Relaxed structures: VC

Hydrostatic pressure was applied to VC. The atoms and the lattice relaxed at each pressure.

VC (Fm-3m), at 3 GPa, relaxed in PBEsol (GPAW):
{"group": "Fm-3m", "cell": {"a": 4.117}, "sites": [["C", "4b", 0, 0, 0.5], ["V", "4a", 0, 0, 0]]}

VC (Fm-3m), at 6 GPa, relaxed in PBEsol (GPAW):
{"group": "Fm-3m", "cell": {"a": 4.105}, "sites": [["C", "4b", 0, 0, 0.5], ["V", "4a", 0, 0, 0]]}

VC (Fm-3m), at 12 GPa, relaxed in PBEsol (GPAW):
{"group": "Fm-3m", "cell": {"a": 4.082}, "sites": [["C", "4b", 0, 0, 0.5], ["V", "4a", 0, 0, 0]]}
